Tetragonal AgInCr2O8 from first principles

This crystal was derived from AgInMo2O8 (I-4; itself made from CdMoO4 by substitution) by replacing Mo by Cr.

We optimised the atoms and lattice with plane-wave PBE in VASP, keeping the symmetry. We then ran local-orbital PBEsol+U (SIESTA; U = 3 eV on Cr 3d) on the result. For comparison we relaxed it with the machine-learned potential MACE-MPA-0.

Computing times, on virtual CPUs of a shared server
Method | k-points | One run
PBE (VASP) | 7×7×7 | not given
PBEsol+U (SIESTA) | 7×7×7 | 1.7 min on 4 CPUs
MACE-MPA-0 | n/a | under 1 s on 1 CPU
One run is the wall time to compute the 12-atom cell from scratch, at fixed geometry with those k-points, plus any analysis of its bands, orbitals and charges, which differs between methods.

The properties listed below are for a state without spin. Of similar compositions that were left so, about one in seven turned out to have a magnetic state that lies lower, so the missing moment may come from the set-up. In PBE, the valence edge lies off the points of symmetry and was only roughly located, which at times puts the hole mass 10% or more off.

data_AgInCr2O8
_symmetry_space_group_name_H-M 'I-4'
_symmetry_Int_Tables_number 82
_cell_length_a 4.96
_cell_length_b 4.96
_cell_length_c 11.635
_cell_angle_alpha 90
_cell_angle_beta 90
_cell_angle_gamma 90
loop_
_atom_site_label
_atom_site_fract_x
_atom_site_fract_y
_atom_site_fract_z
O1 0.1306 0.245 0.4182
O2 0.2493 0.15 0.1774
Cr1 0.5 0 0.25
Cr2 0 0 0.5
Ag1 0 0 0
In1 0 0.5 0.25

Cr has 4 O at 1.67 to 1.68 Å; In has 8 O at 2.29 to 2.42 Å; Ag has 8 O at 2.42 to 2.52 Å.

At 0 K, MACE-MPA-0 finds it unstable, with imaginary vibration at the zone centre (down to 61i cm⁻¹).

Property | Method and value
Band gap (eV) | PBE gives 0.37, PBEsol+U gives 0.37
Formation energy (eV/atom) | PBE gives −1.425
Volume per atom (Å³) | PBE gives 11.93, MACE-MPA-0 gives 12.34
Harmonic-mean electron mass (m_e) | PBE gives 1.020, PBEsol+U gives 0.931
Harmonic-mean hole mass (m_e) | PBE gives 2.39, PBEsol+U gives 2.27

In PBE the gap is indirect; the valence edge is mainly Ag d and O p; the conduction edge is mainly Cr d.